Relaxed structures: Ba2PdSe

Films of Ba2PdSe with (11-20) faces were cut to different thicknesses. Each has the bulk's composition, and bare surfaces. Indices refer to the conventional cell of the ordered crystal (R-3m). The in-plane lattice was held at the bulk's, and all atoms relaxed.

The (11-20) surface of Ba2PdSe (R-3m), 4.6 Å film, relaxed in HSE06 (VASP):
8
Lattice="8.1432 -0.003 0 -2.6442 7.5943 0 0 0 15.2774" pbc="T T F"
Se 4.072 -0.002 6.599
Pd -1.322 3.797 6.584
Ba 1.381 1.812 6.744
Ba 4.118 5.779 6.744
Ba 5.44 1.982 8.533
Ba 0.059 5.609 8.533
Pd 0 0 8.694
Se 2.75 3.796 8.678

The (11-20) surface of Ba2PdSe (R-3m), 4.6 Å film, relaxed in PBEsol (Quantum ESPRESSO):
8
Lattice="8.0148 0.0005 0 -2.5992 7.4653 0 0 0 15.2774" pbc="T T F"
Se 4.007 0 6.586
Ba 1.342 1.815 6.715
Pd -1.3 3.733 6.667
Ba 4.074 5.65 6.715
Pd 0 0 8.61
Ba 5.373 1.918 8.563
Ba 0.042 5.548 8.563
Se 2.708 3.733 8.691

The (11-20) surface of Ba2PdSe (R-3m), 4.6 Å film, relaxed in r2SCAN (VASP):
8
Lattice="8.123 -0.005 0 -2.6395 7.5809 0 0 0 15.2774" pbc="T T F"
Se 4.062 -0.003 6.577
Ba 1.364 1.83 6.722
Pd -1.32 3.79 6.653
Ba 4.119 5.746 6.722
Pd 0 0 8.625
Ba 5.439 1.955 8.555
Ba 0.045 5.621 8.555
Se 2.742 3.788 8.701

The (11-20) surface of Ba2PdSe (R-3m), 6.8 Å film, relaxed in HSE06 (VASP):
12
Lattice="8.1432 -0.003 0 -2.6442 7.5943 0 0 0 17.5548" pbc="T T F"
Se 4.072 -0.002 6.54
Pd -1.322 3.797 6.529
Ba 1.439 1.837 6.597
Ba 4.061 5.754 6.597
Pd 0 0 8.777
Ba 5.476 1.945 8.777
Se 2.75 3.796 8.777
Ba 0.023 5.647 8.777
Se 4.072 -0.002 11.015
Ba 1.439 1.837 10.958
Pd -1.322 3.797 11.026
Ba 4.061 5.754 10.958

The (11-20) surface of Ba2PdSe (R-3m), 6.8 Å film, relaxed in PBEsol (Quantum ESPRESSO):
12
Lattice="8.0148 0.0005 0 -2.5992 7.4653 0 0 0 17.5548" pbc="T T F"
Se 4.007 0 6.533
Ba 1.35 1.839 6.623
Ba 4.065 5.627 6.623
Pd -1.3 3.733 6.652
Pd 0 0 8.777
Ba 5.379 1.882 8.777
Se 2.708 3.733 8.777
Ba 0.037 5.584 8.777
Ba 1.35 1.839 10.931
Pd -1.3 3.733 10.903
Ba 4.065 5.627 10.931
Se 4.007 0 11.022

The (11-20) surface of Ba2PdSe (R-3m), 6.8 Å film, relaxed in r2SCAN (VASP):
12
Lattice="8.123 -0.005 0 -2.6395 7.5809 0 0 0 17.5548" pbc="T T F"
Se 4.062 -0.003 6.514
Ba 1.391 1.855 6.595
Pd -1.32 3.79 6.604
Ba 4.093 5.721 6.595
Pd 0 0 8.777
Ba 5.459 1.922 8.777
Se 2.742 3.788 8.777
Ba 0.025 5.654 8.777
Se 4.062 -0.003 11.041
Ba 1.391 1.855 10.959
Pd -1.32 3.79 10.951
Ba 4.093 5.721 10.959

The (11-20) surface of Ba2PdSe (R-3m), 9.1 Å film, relaxed in HSE06 (VASP):
16
Lattice="8.1432 -0.003 0 -2.6442 7.5943 0 0 0 19.8322" pbc="T T F"
Se 4.072 -0.002 6.498
Ba 1.398 1.844 6.617
Pd -1.322 3.797 6.55
Ba 4.101 5.747 6.617
Ba 5.449 1.914 8.616
Ba 0.05 5.677 8.616
Pd 0 0 8.655
Se 2.75 3.796 8.698
Se 4.072 -0.002 11.135
Ba 1.372 1.88 11.216
Pd -1.322 3.797 11.177
Ba 4.127 5.711 11.216
Ba 5.423 1.95 13.215
Ba 0.076 5.642 13.215
Pd 0 0 13.282
Se 2.75 3.796 13.335

The (11-20) surface of Ba2PdSe (R-3m), 9.1 Å film, relaxed in PBEsol (Quantum ESPRESSO):
16
Lattice="8.0148 0.0005 0 -2.5992 7.4653 0 0 0 19.8322" pbc="T T F"
Se 4.007 0 6.538
Ba 1.336 1.828 6.651
Pd -1.3 3.733 6.674
Ba 4.079 5.637 6.651
Pd 0 0 8.695
Ba 5.378 1.871 8.673
Se 2.708 3.733 8.715
Ba 0.038 5.595 8.673
Se 4.007 0 11.117
Pd -1.3 3.733 11.137
Ba 1.337 1.862 11.16
Ba 4.078 5.604 11.16
Pd 0 0 13.159
Ba 5.379 1.905 13.181
Ba 0.037 5.561 13.181
Se 2.708 3.733 13.294

The (11-20) surface of Ba2PdSe (R-3m), 9.1 Å film, relaxed in r2SCAN (VASP):
16
Lattice="8.123 -0.005 0 -2.6395 7.5809 0 0 0 19.8322" pbc="T T F"
Se 4.062 -0.003 6.487
Ba 1.366 1.85 6.615
Pd -1.32 3.79 6.626
Ba 4.118 5.726 6.615
Ba 5.445 1.9 8.635
Ba 0.039 5.676 8.635
Pd 0 0 8.665
Se 2.742 3.788 8.702
Se 4.062 -0.003 11.13
Ba 1.358 1.886 11.197
Pd -1.32 3.79 11.167
Ba 4.125 5.69 11.197
Pd 0 0 13.207
Ba 5.438 1.935 13.217
Ba 0.046 5.641 13.217
Se 2.742 3.788 13.346
